Ac2H2ClFI2 (R3m)

This crystal was modelled from AcHClBr (R3m) by replacing Br by I, then making a 1 + 1 superlattice of Cl and F (0001) planes (on the ordered crystal's own axes).

How was it computed?
Our DFT code relaxed the cell in r2SCAN+D3(BJ), with our DFT code's soft PAW datasets, plane waves to 590 eV, Gaussian smearing of 0.02 eV. That geometry also served for the hybrid HSE06+D3(BJ) (our DFT code). A copy was also relaxed with rVV10 (our DFT code).

Computing times, on virtual CPUs of a shared AMD EPYC server
Method | k-points | One run
r2SCAN+D3(BJ) (our DFT code) | 7×7×7 | 2.1 min on 1 CPU
rVV10 (our DFT code) | 7×7×7 | 1.6 min on 1 CPU
r2SCAN+rVV10 (VASP) | 7×7×7 | not given
LMBJ (VASP) | 7×7×7 | not given
HSE06+D3(BJ) (our DFT code) | 4×4×4 | 58 s on 4 CPUs
HSE03 (VASP) | 4×4×4 | not given
HSE06+BSE (VASP) | 6×6×6 | not given
One run is the wall time to compute the 8-atom cell from scratch, at fixed geometry with those k-points, plus any analysis of its bands, orbitals and charges, which differs between methods. The time of a method with +BSE in its name includes its semilocal bands and screening, but not the run whose gap it borrows.

Spin-orbit coupling is left out of the properties listed below, though the crystal holds Ac and I. The formation energy's elemental references include the I2 molecule.

What does the calculation predict?
Property | Method and value
Band gap (eV) | r2SCAN+D3(BJ) gives 3.24, HSE06+D3(BJ) gives 3.74, rVV10 gives 2.68
Formation energy (eV/atom) | r2SCAN+D3(BJ) gives −2.187, rVV10 gives −2.041
Volume per atom (Å³) | r2SCAN+D3(BJ) gives 25.72, rVV10 gives 25.93
Bulk modulus (GPa) | rVV10 gives 35
Harmonic-mean electron mass (m_e) | r2SCAN+D3(BJ) gives 0.848, rVV10 gives 0.787

In r2SCAN+D3(BJ) the gap is direct in this ordered cell; the valence edge is mainly I p. Excitons were added by the Bethe-Salpeter equation (HSE06+BSE, in VASP), on PBEsol bands moved rigidly to the gap of HSE06+D3(BJ). The equation's k-mesh and limited bands can put its refractive index 5% off, or 10% near the absorption edge. HSE06's gap is often 1 to 3 eV too narrow in a wide-gap crystal, and about 1 eV in a thin film, which puts the excitons too low by as much, and an index up to 15% too high. In HSE06+BSE, the mean refractive index at 589 nm is 2.25.

What is known of its stability?
At 0 K, rVV10 finds no imaginary vibration at the zone centre.

Where are the atoms?
The crystal is trigonal, R3m (No. 160, hexagonal axes), with a = 4.265 Å, c = 39.186 Å. Its sites are H 3a (0, 0, 0.1546), 3a (0, 0, 0.6701); F 3a (0, 0, 0.7972); Cl 3a (0, 0, 0.2919); I 3a (0, 0, 0.3941), 3a (0, 0, 0.8823); Ac 3a (0, 0, 0.4878), 3a (0, 0, 0.0009).